Monoclinic Mo2Al3 from first principles

Mo2Al3 was modelled from V2Al3 (C2/m) by replacing V by Mo.

How was it computed?
r2SCAN: meta-GGA DFT (our DFT code), gave the structure
HSE06: hybrid DFT (our DFT code), relaxed for itself

Computing times, on virtual CPUs of a shared AMD EPYC server
Method | k-points | One run
r2SCAN (our DFT code) | 11×11×11 | 69 s on 1 CPU
MS-PBEl (VASP) | 11×11×11 | not given
r2SCAN+SOC (our DFT code) | 11×11×11 | 77 s on 2 CPUs
HISS (our DFT code) | 9×9×9 | 40 s on 4 CPUs
HSE06 (our DFT code) | 9×9×9 | 38 s on 4 CPUs
PBEsol+DMFT (w2dynamics) | 10×10×10 | not given
One run is the wall time to compute the 5-atom cell from scratch, at fixed geometry with those k-points, plus any analysis of its bands, orbitals and charges, which differs between methods. DMFT's k-points and times are for primitive cells, which can have fewer atoms, and one run covers its bands and all the iterations of its loop.

The plasma energy is the unscreened one, from the bands' slopes on the Fermi surface, which was sampled on a fine grid of its own, and not on the k-mesh. It is not the plasmon's energy, which is shifted by transitions between bands. Among metals that have been measured, Drude fits to optical data mostly come within 10% of such values for simple and noble metals. They are up to about 40% lower for transition metals and their compounds, and lower still for strongly correlated ones. The mean over directions is a root mean square. The resistivity is only the part that phonons cause in a perfect, ordered crystal, by the Boltzmann equation with harmonic phonons and no thermal expansion. In tests, half of 74 compounds measured 1.1 to 2 times r2SCAN's value, or 1.2 to 2.1 times PBEsol's, in part from their defects. A quarter measured more, carbides often several times as much, and a few about a third less than was computed. With a mean free path under about 3 nm a real metal's resistivity begins to saturate. That is left out, and may be why PBEsol puts titanium's and vanadium's about 25% high. Vanadium's is 60% high in r2SCAN, which makes its coupling too strong. The mean over directions is the inverse of the mean conductivity, and is near a polycrystal's value. HSE06 tends to make a metal's bands too wide and its moments too large, so a GGA is often nearer to measurement.

Where are the atoms?
data_Mo2Al3
_symmetry_space_group_name_H-M 'C2/m'
_symmetry_Int_Tables_number 12
_cell_length_a 9.226
_cell_length_b 3.539
_cell_length_c 6.335
_cell_angle_alpha 90
_cell_angle_beta 133.29
_cell_angle_gamma 90
loop_
_atom_site_label
_atom_site_fract_x
_atom_site_fract_y
_atom_site_fract_z
Al1 0 0 0
Al2 0.1951 0 0.6019
Mo1 0.4117 0 0.1949

What does the calculation predict?
Property | r2SCAN | HSE06
Formation energy (eV/atom) | −0.218 | −0.210
Volume per atom (Å³) | 15.05 | 14.95
Resistivity from phonons at 300 K (mean over directions), in μΩ cm | 59.4 | n/a
Drude plasma energy (mean over directions), in eV | 3.69 | n/a

It has no band gap in r2SCAN, and the states at the Fermi level are mainly Mo d. It has none in HISS or HSE06 either. Dynamical mean-field theory (PBEsol+DMFT in w2dynamics; U = 3.2 eV and J = 0.53 eV on Mo d) describes the paramagnet at 600 K. Such results depend on U and J. The paramagnet is a Fermi liquid. It has a mass enhancement of 1.1 and no large unscreened d moment.

What is known of its stability?
At 0 K, r2SCAN finds no imaginary vibration in a supercell of 320 atoms.